Tetragonal Y3Au2Zn from first principles

Y3Au2Zn was derived from Y3Au2Ga (P4/mmm) by replacing Ga by Zn.

How was it computed?
The geometry is from PBEsol (our DFT code, 420 eV cutoff) under symmetry constraints. Values from the machine-learned potential PET-MAD-S 1.6 follow a separate relaxation.

Computing times, on virtual CPUs of a shared AMD EPYC server
Method | k-points | One run
PBEsol (our DFT code) | 11×11×4 | 28 s on 1 CPU
r2SCAN (our DFT code) | 11×11×4 | 39 s on 1 CPU
MN15-L (VASP) | 11×11×4 | not given
HSE03 (our DFT code) | 9×9×3 | 35 s on 4 CPUs
HSE06 (our DFT code) | 9×9×3 | 28 s on 4 CPUs
PET-MAD-S 1.6 | n/a | under 1 s on 1 CPU
One run is the wall time to compute the 6-atom cell from scratch, at fixed geometry with those k-points, plus any analysis of its bands, orbitals and charges, which differs between methods.

The plasma energy is the unscreened one, from the bands' slopes on the Fermi surface, which was sampled on a fine grid of its own, and not on the k-mesh. It is not the plasmon's energy, which is shifted by transitions between bands. Among metals that have been measured, Drude fits to optical data mostly come within 10% of such values for simple and noble metals. They are up to about 40% lower for transition metals and their compounds, and lower still for strongly correlated ones. The mean over directions is a root mean square. Spin-orbit coupling can matter with Au: in tests on metals with 5d elements, it lowered the plasma energy by 5% typically and 17% at most. The product ρλ of resistivity and mean free path follows from the Fermi surface alone, which was sampled on a fine grid of its own, and not on the k-mesh. It assumes one mean free path λ for all electrons, and gives neither ρ nor λ by itself. The smaller it is, the less resistivity a thin film's or wire's surfaces add. As a guide to real films it is rough: among metals that have been measured, fits to resistivity against thickness match it for some, and are larger for most, at times tenfold. The mean over directions is a harmonic one. Spin-orbit coupling can matter with Au: in tests on W and Pt, it raised ρλ by 10 to 25%.

Where are the atoms?
data_Y3Au2Zn
_symmetry_space_group_name_H-M 'P4/mmm'
_symmetry_Int_Tables_number 123
_cell_length_a 3.541
_cell_length_b 3.541
_cell_length_c 10.604
_cell_angle_alpha 90
_cell_angle_beta 90
_cell_angle_gamma 90
loop_
_atom_site_label
_atom_site_fract_x
_atom_site_fract_y
_atom_site_fract_z
Zn1 0.5 0.5 0.5
Y1 0 0 0
Y2 0 0 0.3354
Au1 0.5 0.5 0.1722

What does the calculation predict?
Formation energy (eV/atom): PBEsol gives −0.703, PET-MAD-S 1.6 gives −0.749
Volume per atom (Å³): PBEsol gives 22.15, PET-MAD-S 1.6 gives 23.03
Drude plasma energy (mean over directions), in eV: PBEsol gives 4.10
Resistivity times mean free path, ρλ (mean over directions), in 10⁻¹⁶ Ω m²: PBEsol gives 14.1

It has no band gap in PBEsol. It has none in HSE03 or HSE06 either.

What is known of its stability?
At 0 K, PBEsol finds an imaginary vibration in a supercell of 192 atoms, which may only come from too few k-points, though PBEsol in the program VASP finds no imaginary vibration at the zone centre.